Relaxed structures: VNbSe2S2

In VNbSe2S2, one Se atom in 8 (next to 3 Nb) was replaced by As or Br. All runs used one cell of 24 atoms, in which the atoms and the lattice relaxed.

As substituting for Se (next to 3 Nb) in VNbSe2S2 (P3m1), 1 in 8, spin-polarized, relaxed in rev-vdW-DF2 (VASP):
{"group": "P3m1", "cell": {"a": 6.681, "c": 11.915}, "sites": [["As", "1a", 0, 0, 0.1365], ["Nb", "1c", "2/3", "1/3", 0.9872], ["Nb", "3d", 0.1657, 0.3313, 0.9861], ["S", "1a", 0, 0, 0.6289], ["S", "1b", "1/3", "2/3", 0.8587], ["S", "3d", 0, 0.5, 0.6278], ["S", "3d", 0.3335, 0.1668, 0.8577], ["Se", "1b", "1/3", "2/3", 0.3803], ["Se", "3d", 0.333, 0.1665, 0.3792], ["Se", "3d", 0.5005, 0.001, 0.1329], ["V", "1c", "2/3", "1/3", 0.5148], ["V", "3d", 0.1656, 0.3312, 0.5142]]}

Br substituting for Se (next to 3 Nb) in VNbSe2S2 (P3m1), 1 in 8, spin-polarized, relaxed in rev-vdW-DF2 (VASP):
{"group": "P3m1", "cell": {"a": 6.73, "c": 12.017}, "sites": [["Br", "1a", 0, 0, 0.1182], ["Nb", "1c", "2/3", "1/3", 0.9846], ["Nb", "3d", 0.1884, 0.3769, 0.983], ["S", "1a", 0, 0, 0.6278], ["S", "1b", "1/3", "2/3", 0.838], ["S", "3d", 0.3298, 0.1649, 0.8658], ["S", "3d", 0.5007, 0.0015, 0.6283], ["Se", "1b", "1/3", "2/3", 0.3823], ["Se", "3d", 0.332, 0.166, 0.3833], ["Se", "3d", 0.5008, 0.0017, 0.1342], ["V", "1c", "2/3", "1/3", 0.5137], ["V", "3d", 0.1684, 0.3368, 0.5173]]}
